Relaxed structures: Hf3ZrO8

In Hf3ZrO8, a fraction x of the Zr atoms was replaced by Sn. Every composition used one cell of 24 atoms with 2 of these sites, and the atoms and the lattice relaxed.

Hf6ZrSnO16 (Amm2), relaxed in PBEsol (VASP):
{"group": "Amm2", "cell": {"a": 7.09, "b": 7.163, "c": 10.341}, "sites": [["Hf", "2a", 0, 0, 0.5062], ["Hf", "2b", 0.5, 0, 0.999], ["Hf", "8f", 0.2509, 0.2496, 0.25], ["O", "4c", 0.2376, 0, 0.0998], ["O", "4c", 0.2396, 0, 0.3487], ["O", "4c", 0.2593, 0, 0.6005], ["O", "4c", 0.2631, 0, 0.8484], ["O", "4d", 0, 0.2249, 0.6563], ["O", "4d", 0, 0.2478, 0.903], ["O", "4e", 0.5, 0.2288, 0.1487], ["O", "4e", 0.5, 0.2477, 0.3977], ["Sn", "2a", 0, 0, 0.9933], ["Zr", "2b", 0.5, 0, 0.4951]]}

Hf3SnO8 (Fmm2), relaxed in r2SCAN (VASP) (doubtful: the cell's symmetry or starting geometry may have kept it from a lower structure):
{"group": "Fmm2", "cell": {"a": 7.137, "b": 7.146, "c": 10.448}, "sites": [["Hf", "4a", 0, 0, 0.4998], ["Hf", "8b", 0.25, 0.25, 0.25], ["O", "8c", 0, 0.221, 0.344], ["O", "8c", 0, 0.2391, 0.0965], ["O", "8d", 0.222, 0, 0.6558], ["O", "8d", 0.2384, 0, 0.9035], ["Sn", "4a", 0, 0, 0.0006]]}
